Relaxed structures: ScAg2In

One point defect at a time was put into ScAg2In: Ag vacancy; In-on-Ag antisite. The perfect cell has 64 atoms. Its lattice was held, and the atoms relaxed.

ScAg2In (Fm-3m), relaxed in r2SCAN:
{"group": "Fm-3m", "cell": {"a": 6.739}, "sites": [["Ag", "8c", 0.25, 0.25, 0.25], ["In", "4b", 0, 0, 0.5], ["Sc", "4a", 0, 0, 0]]}

ScAg2In (Fm-3m), relaxed in r2SCAN+SOC:
{"group": "Fm-3m", "cell": {"a": 6.737}, "sites": [["Ag", "8c", 0.25, 0.25, 0.25], ["In", "4b", 0, 0, 0.5], ["Sc", "4a", 0, 0, 0]]}

A neutral Ag vacancy in ScAg2In (Fm-3m), 64-atom cell, relaxed in r2SCAN:
{"group": "I-43m", "cell": {"a": 13.478}, "sites": [["Ag", "6b", 0, 0, 0.5], ["Ag", "8c", 0.2483, 0.2483, 0.2483], ["Ag", "12d", 0, 0.25, 0.5], ["Ag", "12e", 0, 0, 0.2504], ["Ag", "24g", 0.0025, 0.2498, 0.2498], ["In", "8c", 0.1244, 0.1244, 0.8756], ["In", "24g", 0.1241, 0.375, 0.625], ["Sc", "8c", 0.1186, 0.1186, 0.1186], ["Sc", "24g", 0.1252, 0.1252, 0.626]]}

A neutral Ag vacancy in ScAg2In (Fm-3m), 64-atom cell, relaxed in PBEsol:
{"group": "I-43m", "cell": {"a": 13.355}, "sites": [["Ag", "6b", 0, 0, 0.5], ["Ag", "8c", 0.2482, 0.2482, 0.2482], ["Ag", "12d", 0, 0.25, 0.5], ["Ag", "12e", 0, 0, 0.2511], ["Ag", "24g", 0.0024, 0.2496, 0.2496], ["In", "8c", 0.1243, 0.1243, 0.8757], ["In", "24g", 0.124, 0.3749, 0.6251], ["Sc", "8c", 0.1184, 0.1184, 0.1184], ["Sc", "24g", 0.1253, 0.1253, 0.6258]]}

A neutral Ag vacancy in ScAg2In (Fm-3m), 64-atom cell, relaxed in r2SCAN+SOC:
{"group": "I-43m", "cell": {"a": 13.474}, "sites": [["Ag", "6b", 0, 0, 0.5], ["Ag", "8c", 0.2483, 0.2483, 0.2483], ["Ag", "12d", 0, 0.25, 0.5], ["Ag", "12e", 0, 0, 0.2504], ["Ag", "24g", 0.0025, 0.2498, 0.2498], ["In", "8c", 0.1243, 0.1243, 0.8757], ["In", "24g", 0.1242, 0.375, 0.625], ["Sc", "8c", 0.1187, 0.1187, 0.1187], ["Sc", "24g", 0.1252, 0.1252, 0.626]]}

A neutral In-on-Ag antisite in ScAg2In (Fm-3m), 64-atom cell, relaxed in r2SCAN:
{"group": "I-43m", "cell": {"a": 13.478}, "sites": [["Ag", "6b", 0, 0, 0.5], ["Ag", "8c", 0.2486, 0.2486, 0.2486], ["Ag", "12d", 0, 0.25, 0.5], ["Ag", "12e", 0, 0, 0.25], ["Ag", "24g", 0.0004, 0.2503, 0.2503], ["In", "2a", 0, 0, 0], ["In", "8c", 0.1284, 0.1284, 0.8716], ["In", "24g", 0.1245, 0.3751, 0.6249], ["Sc", "8c", 0.1268, 0.1268, 0.1268], ["Sc", "24g", 0.1249, 0.1249, 0.625]]}

A neutral In-on-Ag antisite in ScAg2In (Fm-3m), 64-atom cell, relaxed in PBEsol:
{"group": "I-43m", "cell": {"a": 13.355}, "sites": [["Ag", "6b", 0, 0, 0.5], ["Ag", "8c", 0.2484, 0.2484, 0.2484], ["Ag", "12d", 0, 0.25, 0.5], ["Ag", "12e", 0, 0, 0.2496], ["Ag", "24g", 0.0007, 0.2504, 0.2504], ["In", "2a", 0, 0, 0], ["In", "8c", 0.1287, 0.1287, 0.8713], ["In", "24g", 0.1244, 0.3752, 0.6248], ["Sc", "8c", 0.1266, 0.1266, 0.1266], ["Sc", "24g", 0.1248, 0.1248, 0.6252]]}

A neutral In-on-Ag antisite in ScAg2In (Fm-3m), 64-atom cell, relaxed in r2SCAN+SOC:
{"group": "I-43m", "cell": {"a": 13.474}, "sites": [["Ag", "6b", 0, 0, 0.5], ["Ag", "8c", 0.2486, 0.2486, 0.2486], ["Ag", "12d", 0, 0.25, 0.5], ["Ag", "12e", 0, 0, 0.25], ["Ag", "24g", 0.0005, 0.2503, 0.2503], ["In", "2a", 0, 0, 0], ["In", "8c", 0.1285, 0.1285, 0.8715], ["In", "24g", 0.1245, 0.3751, 0.6249], ["Sc", "8c", 0.1268, 0.1268, 0.1268], ["Sc", "24g", 0.1249, 0.1249, 0.625]]}
